Computed properties of Ru2FePd5 (I4/mmm)

Ru2FePd5 was built from CoPd3 (P4/mmm) by replacing 16.7% of the Pd by Fe in an ordered pattern, then replacing Co by Ru.

The DFT code relaxed the cell in PBEsol, with the DFT code's soft PAW datasets, plane waves to 420 eV, Gaussian smearing of 0.1 eV. A copy was also relaxed with the hybrid HSE06, the machine-learned potential SevenNet-0 and r2SCAN.

Computing times, on virtual CPUs of a shared AMD EPYC server
Method | k-points | One run
PBEsol | 9×9×9 | 2.1 min on 1 CPU
r2SCAN | 9×9×9 | 93 s on 1 CPU
HSEsol | 7×7×7 | 82 s on 12 CPUs
HSE06 | 7×7×7 | 73 s on 12 CPUs
SevenNet-0 | n/a | under 1 s on 1 CPU
PBEsol+DMFT (w2dynamics) | 10×10×10 | not given
One run is the wall time to compute the 8-atom cell from scratch, at fixed geometry with those k-points, plus any analysis of its bands, orbitals and charges, which differs between methods. DMFT's k-points and times are for primitive cells, which can have fewer atoms, and one run covers its bands and all the iterations of its loop.

HSE06 tends to make a metal's bands too wide and its moments too large, so a GGA is often nearer to measurement. The density of states is a broadened average over interpolated bands, and can be 20% or more from the value at the Fermi level itself. Bulk Ru2FePd5 was computed with parallel spins. At its relaxed geometry under PBEsol, the lower of two antiparallel starts ends about 20 meV per magnetic atom lower, so the moment, gap and stability given are not the ground state's.

Tetragonal, I4/mmm (No. 139), with a = 3.811 Å, c = 15.365 Å
Ru 4e (0, 0, 0.2516)
Fe 2a (0, 0, 0)
Pd 2b (0, 0, 1/2), 8g (0, 1/2, 0.1257)

Property | Method and value
Formation energy (eV/atom) | PBEsol gives 0.103, SevenNet-0 gives 0.122
Spin moment per atom (μB) | PBEsol gives 0.46, HSE06 gives 1.23, r2SCAN gives 0.89
Volume per atom (Å³) | PBEsol gives 13.95, SevenNet-0 gives 14.60
Bulk modulus (GPa) | PBEsol gives 230
Density of states at E_F (states/eV per atom) | PBEsol gives 1.32, HSE06 gives 0.46, r2SCAN gives 1.01
Shear modulus (GPa) | PBEsol gives 99
Debye temperature from elasticity (K) | PBEsol gives 402

It has no band gap in PBEsol, and the states at the Fermi level are mainly Ru d and Pd d. It has none in HSEsol or HSE06 either. Dynamical mean-field theory (PBEsol+DMFT in w2dynamics; U = 6.6 eV and J = 0.82 eV on Fe d; U = 5.1 eV and J = 0.7 eV on Pd d; U = 4.7 eV and J = 0.62 eV on Ru d) describes the paramagnet at 600 K. Such results depend on U and J. The paramagnet is a metal whose carriers scatter strongly off the large moments of Fe, so no mass enhancement is given. It has unscreened d moments of up to 2.9 μB.

At 0 K, PBEsol finds no imaginary vibration at the zone centre, though SevenNet-0 finds it unstable, with imaginary vibration at the zone centre (down to 187i cm⁻¹). In PBEsol it is unstable against its elements.